Relaxed structures: PtTe2

In PtTe2, one Te atom in 18 was replaced by P, As or Br. All runs used one cell of 27 atoms, in which the atoms and the lattice relaxed.

P substituting for Te in PtTe2 (P-3m1), 1 in 18, relaxed in PBEsol (VASP):
{"group": "R3m", "cell": {"a": 12.054, "c": 15.365}, "sites": [["P", "3a", 0, 0, 0.0451], ["Pt", "9b", 0.214, 0.107, 0.111], ["Pt", "9b", 0.2219, 0.4437, 0.1102], ["Pt", "9b", 0.2221, 0.4442, 0.4422], ["Te", "3a", 0, 0, 0.3558], ["Te", "3a", 0, 0, 0.6884], ["Te", "9b", 0.1104, 0.5552, 0.1977], ["Te", "9b", 0.1106, 0.2212, 0.8649], ["Te", "9b", 0.1109, 0.2219, 0.1997], ["Te", "18c", 0.0038, 0.3368, 0.6889]]}

As substituting for Te in PtTe2 (P-3m1), 1 in 18, relaxed in PBEsol (VASP):
{"group": "R3m", "cell": {"a": 12.085, "c": 15.32}, "sites": [["As", "3a", 0, 0, 0.3677], ["Pt", "9b", 0.2191, 0.1096, 0.4444], ["Pt", "9b", 0.2219, 0.4438, 0.4435], ["Pt", "9b", 0.2221, 0.1111, 0.1103], ["Te", "3a", 0, 0, 0.0227], ["Te", "3a", 0, 0, 0.6891], ["Te", "9b", 0.1096, 0.2193, 0.2005], ["Te", "9b", 0.1102, 0.2204, 0.5311], ["Te", "9b", 0.111, 0.5555, 0.5315], ["Te", "18c", 0.0024, 0.3349, 0.0228]]}

Br substituting for Te in PtTe2 (P-3m1), 1 in 18, relaxed in PBEsol (VASP):
{"group": "R3m", "cell": {"a": 12.108, "c": 15.516}, "sites": [["Br", "3a", 0, 0, 0.0167], ["Pt", "9b", 0.2203, 0.4405, 0.7791], ["Pt", "9b", 0.2216, 0.1108, 0.7784], ["Pt", "9b", 0.2219, 0.1109, 0.4444], ["Te", "3a", 0, 0, 0.3567], ["Te", "3a", 0, 0, 0.6899], ["Te", "9b", 0.1105, 0.221, 0.1973], ["Te", "9b", 0.1106, 0.5553, 0.5311], ["Te", "9b", 0.1108, 0.2216, 0.5318], ["Te", "18c", 0.001, 0.3339, 0.6917]]}
